Relaxed structures: MgZnHg4Se6

In MgZnHg4Se6, every Se atom was replaced by S or Te. Each began in the structure of MgZnHg4Se6, and the atoms and the lattice relaxed within its symmetry.

MgZnHg4Se6 (Cm), relaxed in HSE06 (VASP):
{"group": "Cm", "cell": {"a": 7.42, "b": 12.839, "c": 7.421, "beta": 109.3}, "sites": [["Hg", "4b", 0.497, 0.1657, 0.0024], ["Hg", "4b", 0.4985, 0.3376, 0.5022], ["Mg", "2a", 0.4992, 0, 0.4996], ["Se", "2a", 0.3551, 0, 0.13], ["Se", "2a", 0.3682, 0.5, 0.6464], ["Se", "4b", 0.3781, 0.1632, 0.6217], ["Se", "4b", 0.3795, 0.3424, 0.1206], ["Zn", "2a", 0.4991, 0.5, 0.0023]]}

MgZnHg4S6 (Cm), relaxed in PBEsol (VASP):
{"group": "Cm", "cell": {"a": 7.04, "b": 12.194, "c": 7.043, "beta": 109.19}, "sites": [["Hg", "4b", 0.4963, 0.1655, 0.0027], ["Hg", "4b", 0.4987, 0.3385, 0.5018], ["Mg", "2a", 0.0002, 0.5, 0.4991], ["S", "2a", 0.3511, 0, 0.1299], ["S", "2a", 0.3686, 0.5, 0.6507], ["S", "4b", 0.3792, 0.1631, 0.6212], ["S", "4b", 0.3804, 0.344, 0.1195], ["Zn", "2a", 0.4988, 0.5, 0.0021]]}

MgZnHg4S6 (Cm), relaxed in r2SCAN (VASP):
{"group": "Cm", "cell": {"a": 7.091, "b": 12.277, "c": 7.095, "beta": 109.46}, "sites": [["Hg", "4b", 0.4958, 0.1657, 0.0028], ["Hg", "4b", 0.4979, 0.3383, 0.5023], ["Mg", "2a", 0.4998, 0, 0.4997], ["S", "2a", 0.3521, 0, 0.1321], ["S", "2a", 0.3667, 0.5, 0.6502], ["S", "4b", 0.3798, 0.1619, 0.6203], ["S", "4b", 0.3812, 0.3446, 0.1188], ["Zn", "2a", 0.4999, 0.5, 0.0018]]}

MgZnHg4Te6 (Cm), relaxed in PBEsol (VASP):
{"group": "Cm", "cell": {"a": 7.866, "b": 13.62, "c": 7.865, "beta": 109.1}, "sites": [["Hg", "4b", 0.4975, 0.167, 0.0025], ["Hg", "4b", 0.4983, 0.3374, 0.501], ["Mg", "2a", 0.5, 0, 0.4989], ["Te", "2a", 0.3553, 0, 0.1235], ["Te", "2a", 0.3746, 0.5, 0.6473], ["Te", "4b", 0.3756, 0.1663, 0.6239], ["Te", "4b", 0.3781, 0.3417, 0.1222], ["Zn", "2a", 0.499, 0.5, 0.0034]]}

MgZnHg4Te6 (Cm), relaxed in r2SCAN (VASP):
{"group": "Cm", "cell": {"a": 7.925, "b": 13.728, "c": 7.927, "beta": 109.16}, "sites": [["Hg", "4b", 0.4972, 0.1669, 0.0021], ["Hg", "4b", 0.4978, 0.3376, 0.501], ["Mg", "2a", 0.4996, 0, 0.4999], ["Te", "2a", 0.3563, 0, 0.126], ["Te", "2a", 0.3727, 0.5, 0.6471], ["Te", "4b", 0.3759, 0.1655, 0.6232], ["Te", "4b", 0.3786, 0.342, 0.1217], ["Zn", "2a", 0.0002, 0, 0.0033]]}

MgZnHg4S6 (Cm), held on the lattice of MgZnHg4Se6, relaxed in HSE06 (VASP):
{"group": "Cm", "cell": {"a": 7.42, "b": 12.839, "c": 7.42, "beta": 109.3}, "sites": [["Hg", "4b", 0.0004, 0.1617, 0.4974], ["Hg", "4b", 0.0027, 0.3352, 0.9997], ["Mg", "2a", 0.0028, 0.5, 0.4981], ["S", "2a", 0.1318, 0, 0.354], ["S", "2a", 0.145, 0.5, 0.8694], ["S", "4b", 0.1197, 0.1573, 0.8795], ["S", "4b", 0.1226, 0.3369, 0.3784], ["Zn", "2a", 0.0018, 0, 0.9962]]}

MgZnHg4S6 (Cm), held on the lattice of MgZnHg4Se6, relaxed in PBEsol (VASP):
{"group": "Cm", "cell": {"a": 7.371, "b": 12.761, "c": 7.373, "beta": 109.21}, "sites": [["Hg", "4b", 0.0006, 0.1614, 0.4981], ["Hg", "4b", 0.0031, 0.3348, 0.9998], ["Mg", "2a", 0.0022, 0.5, 0.498], ["S", "2a", 0.1295, 0, 0.3505], ["S", "2a", 0.1477, 0.5, 0.8712], ["S", "4b", 0.1192, 0.1564, 0.8798], ["S", "4b", 0.1228, 0.3358, 0.378], ["Zn", "2a", 0.0012, 0, 0.9967]]}

MgZnHg4S6 (Cm), held on the lattice of MgZnHg4Se6, relaxed in r2SCAN (VASP):
{"group": "Cm", "cell": {"a": 7.416, "b": 12.835, "c": 7.417, "beta": 109.33}, "sites": [["Hg", "4b", 0.0004, 0.1609, 0.5024], ["Hg", "4b", 0.4966, 0.1647, 0.0005], ["Mg", "2a", 0.4975, 0, 0.5019], ["S", "2a", 0.3516, 0, 0.1313], ["S", "2a", 0.3676, 0.5, 0.6491], ["S", "4b", 0.3786, 0.1628, 0.6211], ["S", "4b", 0.3813, 0.3442, 0.1196], ["Zn", "2a", 0.4973, 0.5, 0.0027]]}
